Relaxed structures: Ge3Si

In strained Ge3Si, one Si atom in 8 was replaced by P or In. All runs used one cell of 32 atoms, in which the atoms and the lattice normal to the strained plane relaxed.

Ge3Si (C2/m), under +1% of biaxial strain in the (11-20) plane, relaxed in LDA (GPAW):
{"group": "C2/m", "cell": {"a": 6.866, "b": 3.907, "c": 13.071, "beta": 90.0}, "sites": [["Ge", "4i", 0.1658, 0.5, 0.2214], ["Ge", "4i", 0.1658, 0.5, 0.533], ["Ge", "4i", 0.1658, 0.5, 0.0325], ["Si", "4i", 0.166, 0.5, 0.7177]]}

P substituting for Si in Ge3Si (C2/m), under +1% of biaxial strain in the (11-20) plane, 1 in 8, relaxed in LDA (GPAW):
32
Lattice="0 0 7.8083 0 -6.8655 3.9041 13.0707 0 -3.9041" pbc="T T T"
P 9.387 -1.12 -1.952
Si 9.355 -4.579 -0.024
Ge 6.124 -2.294 0.008
Ge 10.17 -2.314 0.013
Ge 12.641 -2.297 -0.007
Ge 6.13 -5.717 1.952
Ge 10.169 -5.679 1.952
Ge 12.644 -5.728 1.952
Ge 0.429 -1.14 1.952
Ge 2.905 -1.148 1.952
Ge 6.96 -1.12 1.952
Si 9.36 -1.124 1.952
Ge 0.424 -4.574 3.902
Ge 2.902 -4.574 3.899
Ge 6.96 -4.57 3.912
Si 9.355 -4.579 3.928
Si 3.702 -2.296 3.909
Ge 6.124 -2.294 3.896
Ge 10.17 -2.314 3.891
Ge 12.641 -2.297 3.911
Si 3.676 -5.727 5.856
Ge 6.084 -5.719 5.856
Ge 10.189 -5.733 5.856
Ge 12.651 -5.732 5.856
Ge 0.416 -1.146 5.856
Ge 2.893 -1.146 5.856
Ge 6.976 -1.136 5.856
Ge 0.424 -4.574 7.811
Ge 2.902 -4.574 7.814
Ge 6.96 -4.57 7.8
Si 3.702 -2.296 7.803
Si 3.706 -5.738 9.76

In substituting for Si in Ge3Si (C2/m), under +1% of biaxial strain in the (11-20) plane, 1 in 8, relaxed in LDA (GPAW):
32
Lattice="0 0 7.8499 0 -6.8655 3.925 13.0707 0 -3.925" pbc="T T T"
In 9.346 -1.143 -1.962
Si 9.392 -4.562 0.016
Ge 6.057 -2.299 0.017
Ge 12.671 -2.31 0.031
Ge 10.245 -2.343 0.082
Ge 6.079 -5.709 1.962
Ge 12.644 -5.693 1.962
Ge 10.219 -5.637 1.962
Si 9.39 -1.152 1.962
Ge 0.383 -1.133 1.962
Ge 2.846 -1.131 1.962
Ge 6.974 -1.148 1.962
Ge 10.245 -2.343 3.843
Ge 0.451 -4.585 3.922
Ge 2.895 -4.581 3.928
Ge 6.974 -4.566 3.92
Si 9.392 -4.562 3.909
Si 3.66 -2.298 3.902
Ge 6.057 -2.299 3.908
Ge 12.671 -2.31 3.894
Si 3.701 -5.73 5.887
Ge 6.122 -5.725 5.887
Ge 10.176 -5.721 5.887
Ge 12.644 -5.728 5.887
Ge 0.476 -1.129 5.887
Ge 2.931 -1.133 5.887
Ge 6.824 -1.145 5.887
Ge 2.895 -4.581 7.847
Ge 0.451 -4.585 7.853
Ge 6.974 -4.566 7.855
Si 3.66 -2.298 7.873
Si 3.687 -5.703 9.812
